Relaxed structures: LaCu2Si2

Films of LaCu2Si2 with (100) faces were cut to different thicknesses. Each has the bulk's composition, and bare surfaces. Indices refer to the conventional cell of the ordered crystal (I4/mmm). The in-plane lattice was held at the bulk's, and all atoms relaxed.

LaCu2Si2 (I4/mmm), relaxed in PBEsol (GPAW):
{"group": "I4/mmm", "cell": {"a": 4.119, "c": 9.838}, "sites": [["Cu", "4d", 0, 0.5, 0.25], ["La", "2a", 0, 0, 0], ["Si", "4e", 0, 0, 0.3769]]}

The (100) surface of LaCu2Si2 (I4/mmm), 4.1 Å film, relaxed in PBEsol (GPAW):
10
Lattice="9.8385 0 0 0 4.1188 0 0 0 15.056" pbc="T T F"
Si 1.208 2.059 6.47
Si 8.63 2.059 6.47
La 4.919 2.059 6.552
Cu 2.362 0 6.67
Cu 7.477 0 6.67
Cu 2.557 2.059 8.386
Cu 7.281 2.059 8.386
La 0 0 8.504
Si 3.711 0 8.586
Si 6.128 0 8.586

The (100) surface of LaCu2Si2 (I4/mmm), 6.2 Å film, relaxed in PBEsol (GPAW):
15
Lattice="9.8385 0 0 0 4.1188 0 0 0 17.1121" pbc="T T F"
Si 1.215 2.059 6.405
Si 8.624 2.059 6.405
La 4.919 2.059 6.525
Cu 2.358 0 6.646
Cu 7.48 0 6.646
La 0 0 8.556
Si 3.725 0 8.556
Si 6.113 0 8.556
Cu 2.444 2.059 8.556
Cu 7.395 2.059 8.556
Cu 2.358 0 10.466
Cu 7.48 0 10.466
La 4.919 2.059 10.587
Si 1.215 2.059 10.707
Si 8.624 2.059 10.707

The (100) surface of LaCu2Si2 (I4/mmm), 8.2 Å film, relaxed in PBEsol (GPAW):
20
Lattice="9.8385 0 0 0 4.1188 0 0 0 19.1681" pbc="T T F"
Si 1.226 2.059 6.418
Si 8.612 2.059 6.418
La 4.919 2.059 6.496
Cu 2.344 0 6.642
Cu 7.495 0 6.642
Si 3.715 0 8.527
Si 6.123 0 8.527
Cu 2.453 2.059 8.547
Cu 7.386 2.059 8.547
La 0 0 8.573
Cu 2.467 0 10.621
Cu 7.372 0 10.621
Si 1.204 2.059 10.641
La 4.919 2.059 10.595
Si 8.634 2.059 10.641
Cu 2.575 2.059 12.526
Cu 7.263 2.059 12.526
La 0 0 12.672
Si 3.693 0 12.75
Si 6.145 0 12.75
